Tetragonal VNi12Ga3 from first principles

The starting structure is a calculated one, made by putting other elements into a structure from the Materials Project or the Crystallography Open Database and relaxing it with the learned potential PET-OMat.

The geometry is from PBEsol (our DFT code, 420 eV cutoff) under symmetry constraints. Single-point runs followed with MVS (VASP). Values from the machine-learned potential MACE-MPA-0 and r2SCAN (our DFT code) follow a separate relaxation.

Computing times, on virtual CPUs of a shared AMD EPYC server
Method | k-points | One run
PBEsol (our DFT code) | 9×9×2 | 1.8 min on 1 CPU
MVS (VASP) | 9×9×2 | not given
r2SCAN (our DFT code) | 9×9×2 | 1.7 min on 2 CPUs
MACE-MPA-0 | n/a | under 1 s on 1 CPU
One run is the wall time to compute the 16-atom cell from scratch, at fixed geometry with those k-points, plus any analysis of its bands, orbitals and charges, which differs between methods.

MVS is the meta-GGA “made very simple”, a forerunner of SCAN. The density of states is a broadened average over interpolated bands, and can be 20% or more from the value at the Fermi level itself. The spins were started parallel, and another order may lie lower.

data_VNi12Ga3
_symmetry_space_group_name_H-M 'P4/mmm'
_symmetry_Int_Tables_number 123
_cell_length_a 3.524
_cell_length_b 3.524
_cell_length_c 14.058
_cell_angle_alpha 90
_cell_angle_beta 90
_cell_angle_gamma 90
loop_
_atom_site_label
_atom_site_fract_x
_atom_site_fract_y
_atom_site_fract_z
V1 0 0 0
Ni1 0.5 0.5 0
Ni2 0.5 0.5 0.5
Ni3 0.5 0.5 0.2481
Ni4 0 0.5 0.1212
Ni5 0 0.5 0.3745
Ga1 0 0 0.5
Ga2 0 0 0.2508

Property | Method and value
Formation energy (eV/atom) | PBEsol gives −0.330, MACE-MPA-0 gives −0.297
Bulk modulus (GPa) | PBEsol gives 216, MACE-MPA-0 gives 185
Density of states within 0.4 eV of E_F (states/eV per atom) | PBEsol gives 0.89, MVS gives 0.71, r2SCAN gives 0.64
Shear modulus (GPa) | PBEsol gives 96, MACE-MPA-0 gives 90

The hybrid HSE06 in our DFT code has no result, as its electronic state failed the program's own checks.

At 0 K, PBEsol finds no imaginary vibration at the zone centre.